Cd4S2TeSe (P-4m2)

Cd4S2TeSe was modelled from Cd2STe (P-4m2; itself made from CdTe by substitution) by making a 1 + 1 superlattice of Te and Se (001) planes.

Quantum ESPRESSO relaxed the cell in PBEsol, with GBRV 1.5 ultrasoft PBEsol pseudopotentials, cutoffs of 45 Ry for the orbitals and 360 Ry for the density, and Gaussian smearing of 0.02 eV. That geometry also served for the hybrid HSE06 (VASP). A copy was also relaxed with the machine-learned potential PET-MAD-S 1.6.

Computing times, on virtual CPUs of a shared server
Method | k-points | One run
PBEsol (Quantum ESPRESSO) | 6×6×2 | 92 s on 4 CPUs
SCAN (VASP) | 6×6×2 | not given
HSE06 (VASP) | 3×3×1 | not given
PET-MAD-S 1.6 | n/a | under 1 s on 1 CPU
One run is the wall time to compute the 8-atom cell from scratch, at fixed geometry with those k-points, plus any analysis of its bands, orbitals and charges, which differs between methods.

Spin-orbit coupling is left out of the properties listed below, though the crystal holds Te. The formation energy's elemental references include the S8 molecule.

The crystal is tetragonal (P-4m2). Its primitive cell in JSON:
{"lattice_angstrom": [[4.2997, 0.0, 0.0], [0.0, 4.2997, 0.0], [0.0, 0.0, 12.0623]], "species": ["S", "S", "Cd", "Cd", "Cd", "Cd", "Se", "Te"], "fractional": [[0.5, 0.5, 0.2399], [0.5, 0.5, 0.7601], [0.5, 0.0, 0.3544], [0.5, 0.0, 0.8741], [0.0, 0.5, 0.1259], [0.0, 0.5, 0.6456], [0.0, 0.0, 0.0], [0.0, 0.0, 0.5]]}

At 0 K, PBEsol in the program VASP finds no imaginary vibration at the zone centre.

Band gap (eV): PBEsol gives 0.40, HSE06 gives 1.46
Formation energy (eV/atom): PBEsol gives −0.520, PET-MAD-S 1.6 gives −0.727
Volume per atom (Å³): PBEsol gives 27.87, PET-MAD-S 1.6 gives 28.48
Bulk modulus (GPa): PET-MAD-S 1.6 gives 50
Shear modulus (GPa): PET-MAD-S 1.6 gives 16

In PBEsol the gap is direct in this ordered cell; the valence edge is mainly Te p and S p.